Relaxed structures: Ca2MgZnBi4

One point defect at a time was put into Ca2MgZnBi4: Ca vacancy; Zn-on-Bi antisite (4-fold site); O interstitial. The perfect cell has 32 atoms. Its lattice was held, and the atoms relaxed.

Ca2MgZnBi4 (I-4m2), relaxed in r2SCAN:
{"group": "I-4m2", "cell": {"a": 4.499, "c": 22.771}, "sites": [["Bi", "4e", 0, 0, 0.3317], ["Bi", "4f", 0, 0.5, 0.0021], ["Ca", "4e", 0, 0, 0.1122], ["Mg", "2d", 0, 0.5, 0.75], ["Zn", "2c", 0, 0.5, 0.25]]}

Ca2MgZnBi4 (I-4m2), relaxed in PBEsol:
{"group": "I-4m2", "cell": {"a": 4.477, "c": 21.932}, "sites": [["Bi", "4e", 0, 0, 0.3364], ["Bi", "4f", 0, 0.5, 0.0027], ["Ca", "4e", 0, 0, 0.116], ["Mg", "2d", 0, 0.5, 0.75], ["Zn", "2c", 0, 0.5, 0.25]]}

Ca2MgZnBi4 (I-4m2), relaxed in r2SCAN+rVV10:
{"group": "I-4m2", "cell": {"a": 4.48, "c": 22.487}, "sites": [["Bi", "4e", 0, 0, 0.1671], ["Bi", "4f", 0, 0.5, 0.502], ["Ca", "4e", 0, 0, 0.3871], ["Mg", "2c", 0, 0.5, 0.25], ["Zn", "2d", 0, 0.5, 0.75]]}

A neutral Ca vacancy in Ca2MgZnBi4 (I-4m2), 32-atom cell, relaxed in r2SCAN:
31
Lattice="-8.9983 0 0 0 8.9983 0 2.2496 2.2496 -11.3856" pbc="T T T"
Bi -0.009 6.72 -11.364
Bi -4.493 6.775 -11.352
Bi -2.273 4.534 -11.28
Bi -2.221 8.968 -11.283
Ca -6.748 2.249 -8.74
Ca -2.249 2.247 -8.693
Ca -6.749 6.75 -8.744
Bi -4.501 4.499 -7.555
Bi 0.001 4.499 -7.556
Bi -4.502 8.997 -7.555
Bi 0.001 8.997 -7.555
Zn -2.249 4.492 -5.751
Mg -4.463 6.748 -5.755
Mg -0.036 6.748 -5.756
Mg -4.571 2.249 -5.685
Mg 0.074 2.25 -5.686
Zn -6.749 4.414 -5.733
Zn -2.25 9.005 -5.748
Zn -6.748 9.083 -5.731
Bi -2.25 2.251 -3.869
Bi -6.748 6.749 -3.904
Bi -2.251 6.748 -3.851
Bi -6.745 2.253 -3.711
Ca -4.51 4.519 -2.612
Ca 0.01 4.516 -2.632
Ca -4.51 8.978 -2.632
Ca 0.01 8.981 -2.647
Bi -2.29 0.027 -0.028
Bi -8.975 2.25 -0.001
Bi -0.025 6.752 -0.001
Bi -6.711 8.971 -0.016

A neutral Ca vacancy in Ca2MgZnBi4 (I-4m2), 32-atom cell, relaxed in PBEsol:
31
Lattice="-8.9542 0 0 0 8.9542 0 2.2385 2.2385 -10.9661" pbc="T T T"
Bi -6.713 4.458 -10.938
Bi -4.486 6.72 -10.919
Bi 0.013 6.71 -10.934
Bi -6.715 8.971 -10.938
Bi -2.237 4.52 -10.822
Bi -2.233 8.909 -10.821
Ca -6.718 2.234 -8.342
Ca -2.24 2.232 -8.323
Ca -6.719 6.717 -8.32
Bi -4.437 4.496 -7.405
Bi -0.047 4.496 -7.404
Bi -4.44 8.935 -7.377
Bi -0.045 8.934 -7.376
Zn -6.717 4.399 -5.574
Zn -6.715 9.038 -5.552
Mg -4.528 2.251 -5.493
Mg 0.053 2.251 -5.493
Zn -2.24 4.467 -5.51
Mg -4.391 6.704 -5.545
Mg -0.087 6.704 -5.544
Zn -2.243 8.964 -5.491
Bi -6.713 6.709 -3.722
Bi -2.239 2.249 -3.602
Bi -2.24 6.708 -3.558
Bi -6.71 2.254 -3.507
Ca -4.494 4.498 -2.551
Ca 0.02 4.495 -2.586
Ca -4.494 8.936 -2.606
Ca 0.021 8.939 -2.625
Bi -6.669 8.946 -0.039
Bi -2.282 8.957 -0.049

A neutral Ca vacancy in Ca2MgZnBi4 (I-4m2), 32-atom cell, relaxed in r2SCAN+rVV10:
31
Lattice="-8.9597 0 0 0 8.9597 0 2.2399 2.2399 -11.2436" pbc="T T T"
Bi -6.693 4.484 -11.241
Bi -4.471 6.749 -11.193
Bi -0.01 6.688 -11.204
Bi 2.212 8.958 -11.24
Bi -2.266 4.512 -11.124
Bi -2.209 8.931 -11.126
Ca -6.72 2.238 -8.62
Ca -2.24 2.235 -8.579
Ca -6.72 6.721 -8.608
Bi -4.468 4.486 -7.498
Bi -0.013 4.486 -7.497
Bi -4.47 8.952 -7.488
Bi -0.012 8.953 -7.486
Zn -6.72 4.4 -5.679
Zn -2.241 4.473 -5.673
Mg -4.431 6.715 -5.686
Mg -0.05 6.715 -5.686
Zn -6.718 9.041 -5.668
Zn -2.242 8.966 -5.665
Mg -4.544 2.244 -5.622
Mg 0.066 2.244 -5.621
Bi -2.241 2.244 -3.79
Bi -6.718 6.717 -3.846
Bi -2.242 6.716 -3.767
Bi -6.715 2.248 -3.655
Ca -4.491 4.499 -2.579
Ca 0.011 4.496 -2.608
Ca -4.492 8.941 -2.611
Ca 0.012 8.943 -2.632
Bi -2.273 0.029 -0.034
Bi -6.688 8.929 -0.023

A neutral Zn-on-Bi antisite (4-fold site) in Ca2MgZnBi4 (I-4m2), 32-atom cell, relaxed in r2SCAN:
32
Lattice="-8.9983 0 0 0 8.9983 0 2.2496 2.2496 -11.3856" pbc="T T T"
Bi -6.715 8.99 -11.353
Bi 2.227 4.51 -11.334
Ca -6.741 2.25 -8.798
Ca -2.242 2.251 -8.842
Ca -6.745 6.75 -8.769
Ca -2.246 6.75 -8.828
Bi -0.026 8.988 -7.556
Bi -4.435 4.525 -7.479
Bi -0.029 4.517 -7.524
Bi -4.45 8.981 -7.518
Zn -6.755 8.989 -5.763
Mg -4.438 2.238 -5.69
Mg -0.055 2.241 -5.711
Zn -6.756 4.513 -5.745
Mg -4.434 6.767 -5.589
Mg -0.11 6.763 -5.615
Zn -2.233 4.618 -5.361
Zn -2.239 8.861 -5.375
Zn -2.279 6.743 -4.011
Bi -6.752 2.244 -3.89
Bi -6.78 6.758 -3.857
Bi -2.241 2.234 -3.756
Ca -4.491 4.519 -2.674
Ca -0.011 4.499 -2.657
Ca -4.499 8.978 -2.655
Ca -0.002 8.998 -2.633
Bi -6.75 0.028 -0.074
Bi -6.753 4.469 -0.09
Bi -2.249 4.527 -0.12
Bi -2.251 8.966 -0.115
Bi -4.471 2.251 -0.003
Bi -4.529 6.749 -0.011

A neutral Zn-on-Bi antisite (4-fold site) in Ca2MgZnBi4 (I-4m2), 32-atom cell, relaxed in PBEsol:
32
Lattice="-8.9542 0 0 0 8.9542 0 2.2385 2.2385 -10.9661" pbc="T T T"
Bi -2.178 4.478 -10.954
Bi 2.178 4.483 -10.9
Bi -6.645 8.946 -10.892
Bi -2.309 8.95 -10.95
Ca -6.709 2.245 -8.388
Ca -2.241 2.242 -8.436
Ca -6.711 6.707 -8.359
Ca -2.24 6.712 -8.429
Bi -4.445 8.94 -7.354
Bi -0.026 8.945 -7.382
Bi -4.434 4.491 -7.309
Bi -0.028 4.49 -7.346
Mg -4.431 2.222 -5.476
Mg -0.045 2.227 -5.493
Zn -6.724 4.479 -5.516
Zn -6.719 8.954 -5.541
Mg -4.36 6.733 -5.397
Mg -0.128 6.731 -5.415
Zn -2.229 4.622 -5.217
Zn -2.233 8.812 -5.232
Bi -6.728 6.728 -3.658
Zn -2.244 6.721 -3.726
Bi -6.723 2.23 -3.624
Bi -2.231 2.232 -3.543
Ca -4.449 4.515 -2.644
Ca -0.03 4.512 -2.629
Ca -4.45 8.917 -2.626
Ca -0.028 8.919 -2.601
Bi -6.713 0.062 -0.093
Bi -6.724 4.411 -0.105
Bi -2.233 4.54 -0.116
Bi -2.242 8.885 -0.108

A neutral Zn-on-Bi antisite (4-fold site) in Ca2MgZnBi4 (I-4m2), 32-atom cell, relaxed in r2SCAN+rVV10:
32
Lattice="-8.9597 0 0 0 8.9597 0 2.2399 2.2399 -11.2436" pbc="T T T"
Bi 2.219 4.485 -11.195
Bi -6.689 8.955 -11.212
Ca -6.713 2.243 -8.67
Ca -2.236 2.243 -8.715
Ca -2.238 6.72 -8.702
Ca -6.715 6.718 -8.644
Bi -0.032 4.497 -7.452
Bi -4.434 8.944 -7.452
Bi -0.027 8.949 -7.487
Bi -4.421 4.503 -7.411
Zn -6.727 4.493 -5.669
Zn -6.725 8.951 -5.69
Mg -4.423 2.228 -5.62
Mg -0.053 2.229 -5.639
Mg -4.401 6.738 -5.523
Mg -0.113 6.735 -5.546
Zn -2.225 4.603 -5.305
Zn -2.231 8.821 -5.32
Zn -2.263 6.715 -3.924
Bi -6.724 2.233 -3.815
Bi -6.745 6.73 -3.795
Bi -2.231 2.225 -3.695
Ca -4.466 4.503 -2.653
Ca -0.015 4.488 -2.638
Ca -4.473 8.937 -2.637
Ca -0.008 8.952 -2.611
Bi -6.715 0.026 -0.07
Bi -6.728 4.452 -0.085
Bi -2.234 4.504 -0.111
Bi -2.245 8.931 -0.105
Bi -4.456 2.245 -0.005
Bi -4.509 6.715 -0.013

A neutral O interstitial in Ca2MgZnBi4 (I-4m2), 32-atom cell, relaxed in r2SCAN:
33
Lattice="-8.9983 0 0 0 8.9983 0 2.2496 2.2496 -11.3856" pbc="T T T"
Bi -6.712 4.422 -11.364
Bi 1.911 8.94 -10.945
Ca -2.104 2.245 -8.965
Ca -2.106 6.613 -8.939
Ca -6.634 2.448 -8.658
Ca -6.659 6.413 -8.65
Bi 0.446 8.936 -8.072
Bi -4.311 4.442 -7.553
Bi -4.075 8.921 -7.533
Bi -0.042 4.431 -7.364
Zn -6.521 8.924 -6.043
Mg -0.118 1.824 -5.698
Mg -4.332 2.196 -5.717
Zn -6.692 4.44 -5.736
Mg -4.323 6.666 -5.674
Mg -0.12 7.058 -5.665
Zn -2.208 4.44 -5.526
Zn -2.485 8.925 -5.17
O -0.505 8.945 -5.24
Bi -6.71 2.131 -4.053
Bi -6.727 6.723 -4.031
Bi -2.377 2.338 -3.613
Bi -2.318 6.519 -3.57
Ca -0.089 9.008 -2.933
Ca 0.068 4.317 -2.696
Ca -4.661 4.445 -2.599
Ca -4.618 8.912 -2.619
Bi -2.252 0.071 -0.221
Bi -2.246 4.296 -0.134
Bi -6.847 8.773 -0.065
Bi -4.773 2.174 -0.031
Bi -6.842 4.594 -0.01
Bi -4.498 6.683 -0.002

A neutral O interstitial in Ca2MgZnBi4 (I-4m2), 32-atom cell, relaxed in PBEsol:
33
Lattice="-8.9542 0 0 0 8.9542 0 2.2385 2.2385 -10.9661" pbc="T T T"
Bi -6.518 4.411 -10.95
Bi -2.089 8.89 -10.958
Bi 1.873 8.898 -10.692
Ca -2.098 2.241 -8.545
Ca -2.093 6.579 -8.542
Ca -6.611 2.365 -8.273
Ca -6.612 6.458 -8.275
Bi 0.333 8.883 -7.839
Bi -4.287 4.423 -7.367
Bi -4.13 8.87 -7.403
Bi -0.016 4.413 -7.143
Zn -6.527 8.872 -5.826
Mg -0.145 1.831 -5.491
Mg -4.303 2.164 -5.516
Zn -6.619 4.419 -5.518
Mg -4.295 6.648 -5.469
Mg -0.145 6.985 -5.461
Zn -2.211 4.414 -5.306
O -0.51 8.888 -5.055
Zn -2.498 8.877 -5.017
Bi -6.684 2.096 -3.838
Bi -6.698 6.709 -3.805
Bi -2.36 2.3 -3.382
Bi -2.313 6.506 -3.322
Ca -0.086 8.943 -2.775
Ca 0.095 4.329 -2.706
Ca -4.653 4.413 -2.575
Ca -4.576 8.879 -2.555
Bi -2.258 0.211 -0.152
Bi -2.243 4.154 -0.144
Bi -4.804 2.176 -0.019
Bi -6.807 4.686 -0.021
Bi -6.803 8.628 -0.033

A neutral O interstitial in Ca2MgZnBi4 (I-4m2), 32-atom cell, relaxed in r2SCAN+rVV10:
33
Lattice="-8.9597 0 0 0 8.9597 0 2.2399 2.2399 -11.2436" pbc="T T T"
Bi -6.652 4.406 -11.227
Bi 1.907 8.9 -10.845
Ca -2.097 2.234 -8.829
Ca -2.097 6.587 -8.808
Ca -6.606 2.418 -8.541
Ca -6.623 6.408 -8.533
Bi 0.411 8.895 -7.982
Bi -4.293 4.423 -7.479
Bi -4.086 8.881 -7.477
Bi -0.033 4.413 -7.291
Zn -6.508 8.884 -5.96
Zn -6.655 4.42 -5.661
Mg -0.123 1.828 -5.626
Mg -4.318 2.181 -5.647
Mg -4.307 6.641 -5.604
Mg -0.124 7.011 -5.597
Zn -2.199 4.421 -5.458
O -0.498 8.903 -5.189
Zn -2.478 8.886 -5.12
Bi -6.685 2.118 -3.978
Bi -6.701 6.697 -3.956
Bi -2.362 2.319 -3.552
Bi -2.308 6.5 -3.504
Ca -0.082 8.963 -2.873
Ca 0.073 4.314 -2.681
Ca -4.641 4.422 -2.582
Ca -4.591 8.878 -2.593
Bi -2.248 0.094 -0.203
Bi -2.244 4.256 -0.136
Bi -6.817 8.72 -0.058
Bi -4.754 2.167 -0.027
Bi -6.81 4.59 -0.013
Bi -4.448 6.655 -0.001
